Crystal record: CsNiHfF7 (Cmcm)

The starting structure is that of RbMnZrF7 (Cmcm), with Mn replaced by Ni, Zr replaced by Hf, and Rb replaced by Cs.

Method
VASP relaxed the atoms and the lattice in PBE+U, with PBE PAW potentials (F, Ni_pv, Cs_sv, Hf_pv), a 520 eV cutoff, Gaussian smearing of 0.05 eV, U = 6.2 eV on Ni d and 4×4×3 k-points along the computed cell's own vectors. r2SCAN was run once at that geometry, with no U, from the same starting spins. The spins are collinear and spin–orbit coupling is left out, so no moment has an orbital part. An atom's moment is the part within a sphere round it, so the atoms' moments needn't add up to the cell's. In a test, such moments on V to Ni lay typically 0.2 to 0.4 μB from measured ordered moments. In a test, a search of spin orders like the one below ended with antiparallel spins for three in four known antiferromagnets, and with parallel ones for seven in eight ferromagnets.

Computing times, on virtual CPUs of a shared Intel Xeon server
Method | k-points | Work | Runs | Total CPU time
PBE+U (VASP) | 4×4×3 | 1 cell of 20 atoms, relaxed | 3 | 65 min
r2SCAN (VASP) | 4×4×3 | 1 cell of 20 atoms, fixed geometry | 1 | 64 min
A total includes any relaxation, mostly from another method's geometry, and further runs for band edges, spin states, other properties or references, whose cells and meshes can differ.

A machine-learned potential finds that the relaxed structure, once disturbed, distorts and gains about 22 meV per atom or more. The PBE+U formation energy is against the pure elements, each relaxed by the same method but with no U on Ni. It includes the fitted corrections of Wang et al. (2021) that the Materials Project uses: −0.462 eV for each F and −2.541 eV for each Ni. In a test on known compounds, such values lay typically 0.05 eV per atom from measured enthalpies, and over 0.18 in one case of ten. It doesn't show whether the crystal is stable against other compounds.

Structure
The crystal is orthorhombic, Cmcm (No. 63), with a = 6.536 Å, b = 11.635 Å, c = 8.160 Å. These and the sites are of the conventional cell, and the computed one has 20 atoms.

Element | Site | Position | Spin moment in PBE+U (μB) | Spin moment in r2SCAN (μB)
F | 8g | 0.2014, 0.3608, 1/4 | 0.00 | 0.01
F | 8g | 0.3111, 0.1656, 1/4 | 0.02 | 0.03
F | 8f | 0, 0.1863, 0.5003 | 0.02 | 0.02
F | 4c | 0, 0.0035, 3/4 | 0.02 | 0.03
Ni | 4c | 0, 0.1731, 1/4 | 1.86 | 1.79
Cs | 4b | 0, 1/2, 0 | 0.00 | 0.00
Hf | 4c | 0, 0.1843, 3/4 | 0.02 | 0.02

Results
Net spin moment of the 20-atom cell: PBE+U gives 4.00 μB, r2SCAN gives 4.01 μB
Formation energy: PBE+U gives −3.425 eV/atom
Volume: PBE+U gives 15.51 Å³ per atom

In PBE+U the state given has parallel spins, and a gap at the computed k-points. Its spins started with sizes of 3 μB on Ni. The crystal was first relaxed from a start with parallel spins, and one other pattern of signs was then tried at that geometry. The first state is the one given. The other had antiparallel spins that cancel, and lay within 1 meV per atom of Ni of it, above or below. So small a difference leaves the true order open. The relaxation kept the symmetry of the atoms and their starting spins. Any distortions of under 0.02 Å were then averaged out.